Relaxed structures: Au3CuSn4

In Au3CuSn4, every Au atom was replaced by Pd or Ag. Each began in the structure of Au3CuSn4, and the atoms and the lattice relaxed within its symmetry.

Au3CuSn4 (P-3m1), relaxed in r2SCAN (our DFT code):
{"group": "P-3m1", "cell": {"a": 4.309, "c": 10.851}, "sites": [["Au", "1a", 0, 0, 0], ["Au", "2c", 0, 0, 0.2612], ["Cu", "1b", 0, 0, 0.5], ["Sn", "2d", "1/3", "2/3", 0.1292], ["Sn", "2d", "1/3", "2/3", 0.6103]]}

Pd3CuSn4 (P-3m1), relaxed in PBEsol (VASP):
{"group": "P-3m1", "cell": {"a": 4.046, "c": 10.902}, "sites": [["Cu", "1b", 0, 0, 0.5], ["Pd", "1a", 0, 0, 0], ["Pd", "2c", 0, 0, 0.2559], ["Sn", "2d", "1/3", "2/3", 0.1279], ["Sn", "2d", "1/3", "2/3", 0.619]]}

Pd3CuSn4 (P-3m1), relaxed in r2SCAN (our DFT code):
{"group": "P-3m1", "cell": {"a": 4.066, "c": 11.015}, "sites": [["Cu", "1b", 0, 0, 0.5], ["Pd", "1a", 0, 0, 0], ["Pd", "2c", 0, 0, 0.2561], ["Sn", "2d", "1/3", "2/3", 0.1284], ["Sn", "2d", "1/3", "2/3", 0.6178]]}

Ag3CuSn4 (P-3m1), relaxed in PBEsol (VASP):
{"group": "P-3m1", "cell": {"a": 4.277, "c": 10.776}, "sites": [["Ag", "1a", 0, 0, 0], ["Ag", "2c", 0, 0, 0.2582], ["Cu", "1b", 0, 0, 0.5], ["Sn", "2d", "1/3", "2/3", 0.127], ["Sn", "2d", "1/3", "2/3", 0.6072]]}

Ag3CuSn4 (P-3m1), relaxed in r2SCAN (our DFT code):
{"group": "P-3m1", "cell": {"a": 4.312, "c": 10.907}, "sites": [["Ag", "1a", 0, 0, 0], ["Ag", "2c", 0, 0, 0.2585], ["Cu", "1b", 0, 0, 0.5], ["Sn", "2d", "1/3", "2/3", 0.1256], ["Sn", "2d", "1/3", "2/3", 0.6044]]}

Pd3CuSn4 (P-3m1), held on the lattice of Au3CuSn4, relaxed in PBE (our DFT code):
{"group": "P-3m1", "cell": {"a": 4.367, "c": 10.967}, "sites": [["Cu", "1b", 0, 0, 0.5], ["Pd", "1a", 0, 0, 0], ["Pd", "2c", 0, 0, 0.2568], ["Sn", "2d", "1/3", "2/3", 0.1255], ["Sn", "2d", "1/3", "2/3", 0.6261]]}

Pd3CuSn4 (P-3m1), held on the lattice of Au3CuSn4, relaxed in PBEsol (VASP):
{"group": "P-3m1", "cell": {"a": 4.283, "c": 10.753}, "sites": [["Cu", "1b", 0, 0, 0.5], ["Pd", "1a", 0, 0, 0], ["Pd", "2c", 0, 0, 0.257], ["Sn", "2d", "1/3", "2/3", 0.1257], ["Sn", "2d", "1/3", "2/3", 0.6259]]}

Pd3CuSn4 (P-3m1), held on the lattice of Au3CuSn4, relaxed in r2SCAN (our DFT code):
{"group": "P-3m1", "cell": {"a": 4.309, "c": 10.851}, "sites": [["Cu", "1b", 0, 0, 0.5], ["Pd", "1a", 0, 0, 0], ["Pd", "2c", 0, 0, 0.2574], ["Sn", "2d", "1/3", "2/3", 0.1262], ["Sn", "2d", "1/3", "2/3", 0.625]]}
